Relaxed structures: Na2AgPO4

In Na2AgPO4, every Ag atom was replaced by Li, K or Au. Each began in the structure of Na2AgPO4, and the atoms and the lattice relaxed within its symmetry.

Na2LiPO4 (I-42m), relaxed in PBEsol:
{"group": "I-42m", "cell": {"a": 4.476, "c": 9.777}, "sites": [["Li", "2a", 0, 0, 0], ["Na", "4d", 0, 0.5, 0.25], ["O", "8i", 0.2014, 0.2014, 0.5917], ["P", "2b", 0, 0, 0.5]]}

Na2AuPO4 (I-42m), unstable to distortion according to a learned potential, relaxed in PBEsol:
{"group": "I-42m", "cell": {"a": 4.826, "c": 9.417}, "sites": [["Au", "2a", 0, 0, 0], ["Na", "4d", 0, 0.5, 0.25], ["O", "8i", 0.1827, 0.1827, 0.5989], ["P", "2b", 0, 0, 0.5]]}

Na2AuPO4 (I-42m), held on the lattice of Na2AgPO4, relaxed in r2SCAN:
{"group": "I-42m", "cell": {"a": 4.872, "c": 9.168}, "sites": [["Au", "2a", 0, 0, 0], ["Na", "4d", 0, 0.5, 0.25], ["O", "8i", 0.1807, 0.1807, 0.6002], ["P", "2b", 0, 0, 0.5]]}

Na2AuPO4 (I-42m), held on the lattice of Na2AgPO4, relaxed in PBEsol:
{"group": "I-42m", "cell": {"a": 4.827, "c": 9.34}, "sites": [["Au", "2a", 0, 0, 0], ["Na", "4d", 0, 0.5, 0.25], ["O", "8i", 0.1828, 0.1828, 0.5994], ["P", "2b", 0, 0, 0.5]]}
